Relaxed structures: Ti6Ru5Ir

In Ti6Ru5Ir, one Ti atom in 12 (next to 2 Ir and 6 Ru) was replaced by Sc, Mn or Hf. All runs used one cell of 24 atoms, in which the atoms and the lattice relaxed.

Ti6Ru5Ir (started in Immm), relaxed in HSE06:
{"group": "C2/m", "cell": {"a": 7.488, "b": 12.962, "c": 4.326, "beta": 125.25}, "sites": [["Ir", "2b", 0, 0.5, 0], ["Ru", "2c", 0, 0, 0.5], ["Ru", "4g", 0, 0.167, 0], ["Ru", "4h", 0, 0.3344, 0.5], ["Ti", "4i", 0.2462, 0, 0.2462], ["Ti", "8j", 0.2482, 0.1683, 0.7482]]}

Sc substituting for Ti (next to 2 Ir and 6 Ru) in Ti6Ru5Ir (Immm), 1 in 12, relaxed in r2SCAN:
24
Lattice="-2.1781 -3.0805 -6.5326 2.1781 3.0805 -6.5326 4.3538 -6.1593 0" pbc="T T T"
Ti 2.17 -4.631 -10.863
Ti 2.178 -1.529 -10.873
Ru 0.003 -0.024 -10.855
Ru 2.173 -6.136 -8.729
Ti 4.353 -4.609 -8.73
Ru 2.174 -3.075 -8.718
Ti 0.006 -1.549 -8.736
Ru 2.18 -0.004 -8.702
Sc 2.176 -7.713 -6.533
Ti 2.177 -4.591 -6.533
Ru 0.033 -3.101 -6.533
Ru 4.321 -3.1 -6.533
Ti 2.177 -1.562 -6.533
Ir 0.033 0.019 -6.533
Ir 4.322 0.02 -6.533
Ti 2.177 1.553 -6.533
Ru 2.18 -0.004 -4.363
Ru 2.173 -6.136 -4.336
Ti 4.353 -4.609 -4.336
Ru 2.174 -3.075 -4.347
Ti 0.006 -1.549 -4.33
Ti 2.17 -4.631 -2.203
Ti 2.178 -1.529 -2.192
Ru 0.003 -0.024 -2.21

Sc substituting for Ti (next to 2 Ir and 6 Ru) in Ti6Ru5Ir (Immm), 1 in 12, relaxed in PBEsol (doubtful: it relaxed to a cell whose proportions differ from the given one's by over 8%):
24
Lattice="-2.1636 -3.06 -6.4903 2.1636 3.06 -6.4903 4.3258 -6.1189 0" pbc="T T T"
Ti 2.157 -4.6 -10.793
Ti 2.164 -1.519 -10.802
Ru 0.003 -0.023 -10.786
Ru 2.16 -6.097 -8.671
Ti 4.325 -4.579 -8.673
Ru 2.16 -3.055 -8.662
Ti 0.005 -1.539 -8.678
Ru 2.166 -0.004 -8.645
Sc 2.162 -7.663 -6.49
Ti 2.163 -4.561 -6.49
Ru 0.032 -3.08 -6.49
Ru 4.294 -3.079 -6.49
Ti 2.163 -1.553 -6.49
Ir 0.031 0.018 -6.49
Ir 4.295 0.018 -6.49
Ti 2.163 1.543 -6.49
Ru 2.16 -6.097 -4.31
Ti 4.325 -4.579 -4.307
Ru 2.16 -3.055 -4.319
Ti 0.005 -1.539 -4.302
Ru 2.166 -0.004 -4.336
Ti 2.157 -4.6 -2.188
Ti 2.164 -1.519 -2.179
Ru 0.003 -0.023 -2.195

Sc substituting for Ti (next to 2 Ir and 6 Ru) in Ti6Ru5Ir (Immm), 1 in 12, relaxed in HSE06:
24
Lattice="-2.1705 -3.0682 -6.5064 2.1705 3.0682 -6.5064 4.3414 -6.1366 0" pbc="T T T"
Ti 2.165 -4.615 -10.818
Ti 2.171 -1.523 -10.828
Ru 0.003 -0.026 -10.809
Ru 2.168 -6.112 -8.693
Ti 4.341 -4.592 -8.696
Ru 2.168 -3.064 -8.683
Ti 0.005 -1.545 -8.701
Ru 2.173 -0.004 -8.665
Sc 2.171 -7.685 -6.506
Ti 2.172 -4.573 -6.506
Ru 0.034 -3.09 -6.506
Ru 4.307 -3.09 -6.506
Ti 2.171 -1.558 -6.506
Ir 0.034 0.02 -6.506
Ir 4.307 0.02 -6.506
Ti 2.17 1.55 -6.506
Ru 2.168 -6.112 -4.319
Ti 4.341 -4.592 -4.317
Ru 2.168 -3.064 -4.33
Ti 0.005 -1.545 -4.312
Ru 2.173 -0.004 -4.348
Ti 2.165 -4.615 -2.195
Ti 2.171 -1.523 -2.185
Ru 0.003 -0.026 -2.204

Mn substituting for Ti (next to 2 Ir and 6 Ru) in Ti6Ru5Ir (Immm), 1 in 12, spin-polarized, relaxed in r2SCAN:
24
Lattice="-2.167 -3.0687 -6.5155 2.167 3.0687 -6.5155 4.3317 -6.1356 0" pbc="T T T"
Ti 2.201 -4.611 -10.882
Ti 2.167 -1.524 -10.822
Ru 0.003 -0.025 -10.824
Ru 2.162 -6.112 -8.707
Ti 4.331 -4.592 -8.707
Ru 2.164 -3.065 -8.694
Ti -0.036 -1.547 -8.665
Ru 2.169 -0.004 -8.679
Mn 2.165 -7.68 -6.515
Ti 2.161 -4.631 -6.515
Ru 0.035 -3.089 -6.515
Ru 4.297 -3.086 -6.515
Ti 2.166 -1.562 -6.515
Ir 0.036 0.021 -6.515
Ir 4.298 0.025 -6.515
Ti 2.171 1.607 -6.515
Ti -0.036 -1.547 -4.366
Ru 2.169 -0.004 -4.352
Ru 2.162 -6.112 -4.324
Ti 4.331 -4.592 -4.323
Ru 2.164 -3.065 -4.336
Ti 2.167 -1.524 -2.209
Ru 0.003 -0.025 -2.207
Ti 2.201 -4.611 -2.149

Mn substituting for Ti (next to 2 Ir and 6 Ru) in Ti6Ru5Ir (Immm), 1 in 12, spin-polarized, relaxed in PBEsol (doubtful: it relaxed to a cell whose proportions differ from the given one's by over 8%):
24
Lattice="-2.1512 -3.0464 -6.4684 2.1512 3.0464 -6.4684 4.3004 -6.0914 0" pbc="T T T"
Ti 2.188 -4.576 -10.808
Ru 0.002 -0.02 -10.75
Ti 2.151 -1.513 -10.741
Ru 2.147 -6.072 -8.637
Ti 4.3 -4.559 -8.646
Ru 2.149 -3.045 -8.631
Ti -0.038 -1.538 -8.597
Ru 2.152 -0.002 -8.614
Mn 2.149 -7.629 -6.468
Ti 2.146 -4.604 -6.468
Ru 0.029 -3.063 -6.468
Ru 4.272 -3.06 -6.468
Ti 2.15 -1.552 -6.468
Ir 0.029 0.018 -6.468
Ir 4.272 0.022 -6.468
Ti 2.155 1.604 -6.468
Ru 2.147 -6.072 -4.3
Ti 4.3 -4.559 -4.291
Ru 2.149 -3.045 -4.305
Ti -0.038 -1.538 -4.339
Ru 2.152 -0.002 -4.323
Ti 2.151 -1.513 -2.196
Ru 0.002 -0.02 -2.187
Ti 2.188 -4.576 -2.129

Mn substituting for Ti (next to 2 Ir and 6 Ru) in Ti6Ru5Ir (Immm), 1 in 12, spin-polarized, relaxed in HSE06:
24
Lattice="-2.1612 -3.0604 -6.494 2.1612 3.0604 -6.494 4.3191 -6.1183 0" pbc="T T T"
Ti 2.192 -4.601 -10.84
Ti 2.161 -1.519 -10.786
Ru 0.003 -0.031 -10.78
Ru 2.155 -6.091 -8.683
Ti 4.319 -4.578 -8.679
Ru 2.157 -3.056 -8.666
Ti -0.033 -1.543 -8.642
Ru 2.163 -0.004 -8.649
Mn 2.158 -7.659 -6.494
Ti 2.154 -4.61 -6.494
Ru 0.041 -3.085 -6.494
Ru 4.278 -3.082 -6.494
Ti 2.16 -1.558 -6.494
Ir 0.043 0.026 -6.494
Ir 4.278 0.029 -6.494
Ti 2.166 1.599 -6.494
Ru 2.155 -6.091 -4.304
Ti 4.319 -4.578 -4.309
Ru 2.157 -3.056 -4.322
Ti -0.033 -1.543 -4.345
Ru 2.163 -0.004 -4.339
Ti 2.161 -1.519 -2.202
Ru 0.003 -0.031 -2.208
Ti 2.192 -4.601 -2.148

Hf substituting for Ti (next to 2 Ir and 6 Ru) in Ti6Ru5Ir (Immm), 1 in 12, relaxed in r2SCAN:
24
Lattice="-2.1812 -3.0861 -6.5384 2.1812 3.0861 -6.5384 4.3631 -6.1726 0" pbc="T T T"
Ti 2.163 -4.637 -10.863
Ti 2.182 -1.533 -10.876
Ru 0.002 -0.021 -10.866
Ti 0.019 -1.556 -8.752
Ru 2.18 -6.151 -8.735
Ti 4.363 -4.619 -8.739
Ru 2.18 -3.084 -8.724
Ru 2.183 -0.002 -8.707
Hf 2.182 -7.731 -6.538
Ti 2.181 -4.588 -6.538
Ru 0.03 -3.108 -6.538
Ru 4.333 -3.108 -6.538
Ti 2.181 -1.566 -6.538
Ir 0.031 0.019 -6.538
Ir 4.332 0.019 -6.538
Ti 2.182 1.544 -6.538
Ru 2.18 -3.084 -4.353
Ru 2.183 -0.002 -4.37
Ru 2.18 -6.151 -4.342
Ti 4.363 -4.619 -4.338
Ti 0.019 -1.556 -4.325
Ti 2.163 -4.637 -2.213
Ti 2.182 -1.533 -2.2
Ru 0.002 -0.021 -2.21

Hf substituting for Ti (next to 2 Ir and 6 Ru) in Ti6Ru5Ir (Immm), 1 in 12, relaxed in PBEsol (doubtful: it relaxed to a cell whose proportions differ from the given one's by over 8%):
24
Lattice="-2.1678 -3.0673 -6.4972 2.1678 3.0673 -6.4972 4.3351 -6.1343 0" pbc="T T T"
Ti 2.149 -4.608 -10.796
Ti 2.168 -1.523 -10.807
Ru 0.002 -0.022 -10.796
Ru 2.166 -6.112 -8.681
Ti 4.335 -4.59 -8.684
Ru 2.166 -3.065 -8.669
Ti 0.018 -1.547 -8.696
Ru 2.169 -0.002 -8.651
Hf 2.167 -7.684 -6.497
Ti 2.167 -4.561 -6.497
Ru 0.031 -3.09 -6.497
Ru 4.304 -3.089 -6.497
Ti 2.167 -1.557 -6.497
Ir 0.032 0.02 -6.497
Ir 4.303 0.02 -6.497
Ti 2.168 1.536 -6.497
Ru 2.166 -6.112 -4.313
Ti 4.335 -4.59 -4.31
Ru 2.166 -3.065 -4.325
Ti 0.018 -1.547 -4.299
Ru 2.169 -0.002 -4.343
Ti 2.149 -4.608 -2.198
Ti 2.168 -1.523 -2.188
Ru 0.002 -0.022 -2.198

Hf substituting for Ti (next to 2 Ir and 6 Ru) in Ti6Ru5Ir (Immm), 1 in 12, relaxed in HSE06:
24
Lattice="-2.1739 -3.0735 -6.5124 2.1739 3.0735 -6.5124 4.3529 -6.1505 0" pbc="T T T"
Ti 2.158 -4.621 -10.817
Ti 2.176 -1.527 -10.832
Ru 0.002 -0.023 -10.821
Ru 2.176 -6.127 -8.7
Ti 4.352 -4.602 -8.706
Ru 2.175 -3.073 -8.689
Ti 0.02 -1.551 -8.72
Ru 2.177 -0.003 -8.671
Hf 2.178 -7.704 -6.512
Ti 2.176 -4.569 -6.512
Ru 0.032 -3.097 -6.512
Ru 4.32 -3.098 -6.512
Ti 2.176 -1.562 -6.512
Ir 0.033 0.021 -6.512
Ir 4.318 0.019 -6.512
Ti 2.175 1.538 -6.512
Ru 2.177 -0.003 -4.354
Ru 2.176 -6.127 -4.324
Ti 4.352 -4.602 -4.319
Ru 2.175 -3.073 -4.336
Ti 0.02 -1.551 -4.305
Ti 2.158 -4.621 -2.207
Ti 2.176 -1.527 -2.193
Ru 0.002 -0.023 -2.204
